Monoclinic La2ScAlO6 from first principles

La2ScAlO6 was built from La2LuAlO6 (C2/m; itself made from LaAlO3 by substitution) by replacing Lu by Sc.

How was it computed?
We optimised the atoms and lattice with plane-wave r2SCAN in VASP, keeping the symmetry. For comparison we relaxed it with LDA (VASP) and the machine-learned potential SevenNet-0.

Computing times, on virtual CPUs of a shared server
Method | k-points | One run
r2SCAN (VASP) | 6×6×6 | 4.5 min on 6 CPUs
LDA (VASP) | 6×6×6 | 4.2 min on 1 CPU
r2SCAN+rVV10 (VASP) | 6×6×6 | 5.1 min on 4 CPUs
SevenNet-0 | n/a | 1.5 s on 1 CPU
One run is the wall time to compute the 10-atom cell from scratch, at fixed geometry with those k-points, plus any analysis of its bands, orbitals and charges, which differs between methods.

Where are the atoms?
The crystal is monoclinic (C2/m). Its primitive cell in extended XYZ format, in Å:
10
Lattice="-2.7283 -2.764 -3.937 -2.7283 2.764 -3.937 5.578 0 0.04" pbc="T T T"
O -1.259 1.432 -4.265
O -1.259 -1.432 -4.265
O 1.38 -1.432 -3.569
O 1.38 1.432 -3.569
O -3.141 0 -5.985
O 3.263 0 -1.849
Al 2.789 0 0.02
La 0.048 0 -5.863
La 0.073 0 -1.971
Sc -2.728 0 -3.937

La has 5 O at 2.39 to 2.53 Å; Sc has 6 O at 2.08 to 2.09 Å; Al has 6 O at 1.91 to 1.93 Å.

What is known of its stability?
At 0 K, SevenNet-0 finds it unstable, with imaginary vibration in a supercell of 80 atoms (down to 72i cm⁻¹).

What does the calculation predict?
Property | r2SCAN | LDA | SevenNet-0
Band gap (eV) | 4.49 | 3.96 | n/a
Formation energy (eV/atom) | −3.766 | −3.849 | −3.442
Volume per atom (Å³) | 12.08 | 11.62 | 12.32
Bulk modulus (GPa) | n/a | n/a | 158
Harmonic-mean electron mass (m_e) | 0.902 | 0.890 | n/a
Harmonic-mean hole mass (m_e) | 1.46 | 1.39 | n/a

In r2SCAN the gap is indirect; the valence edge is mainly O p; the conduction edge is mainly La d.